Relaxed structures: HfO2

In HfO2, every Hf atom was replaced by Ti, Zr or Sn. Each began in the structure of HfO2, and the atoms and the lattice relaxed within its symmetry.

TiO2 (Pca21), held on the lattice of HfO2, relaxed in PBE (doubtful):
{"group": "Pca2_1", "cell": {"a": 5.294, "b": 5.069, "c": 5.101}, "sites": [["O", "4a", 0.125, 0.4503, 0.5242], ["O", "4a", 0.1265, 0.0361, 0.8619], ["Ti", "4a", 0.113, 0.2433, 0.2269]]}
